Relaxed structures: CaTaFe4

In CaTaFe4, one Ta atom in 4 was replaced by Sc, Ti or Hf. All runs used one cell of 24 atoms, in which the atoms and the lattice relaxed.

Sc substituting for Ta in CaTaFe4 (F-43m), 1 in 4, spin-polarized, relaxed in PBEsol (VASP):
{"group": "P-43m", "cell": {"a": 6.902}, "sites": [["Ca", "4e", 0.2457, 0.2457, 0.7543], ["Fe", "4e", 0.3762, 0.3762, 0.3762], ["Fe", "12i", 0.1297, 0.1297, 0.3808], ["Sc", "1a", 0, 0, 0], ["Ta", "3c", 0, 0.5, 0.5]]}

Ti substituting for Ta in CaTaFe4 (F-43m), 1 in 4, spin-polarized, relaxed in PBEsol (VASP) (doubtful):
{"group": "P-43m", "cell": {"a": 6.882}, "sites": [["Ca", "4e", 0.2462, 0.2462, 0.7538], ["Fe", "4e", 0.3751, 0.3751, 0.3751], ["Fe", "12i", 0.1274, 0.1274, 0.377], ["Ta", "3c", 0, 0.5, 0.5], ["Ti", "1a", 0, 0, 0]]}

Hf substituting for Ta in CaTaFe4 (F-43m), 1 in 4, spin-polarized, relaxed in PBEsol (VASP):
{"group": "P-43m", "cell": {"a": 6.902}, "sites": [["Ca", "4e", 0.2493, 0.2493, 0.7507], ["Fe", "4e", 0.3752, 0.3752, 0.3752], ["Fe", "12i", 0.1277, 0.1277, 0.3776], ["Hf", "1a", 0, 0, 0], ["Ta", "3c", 0, 0.5, 0.5]]}
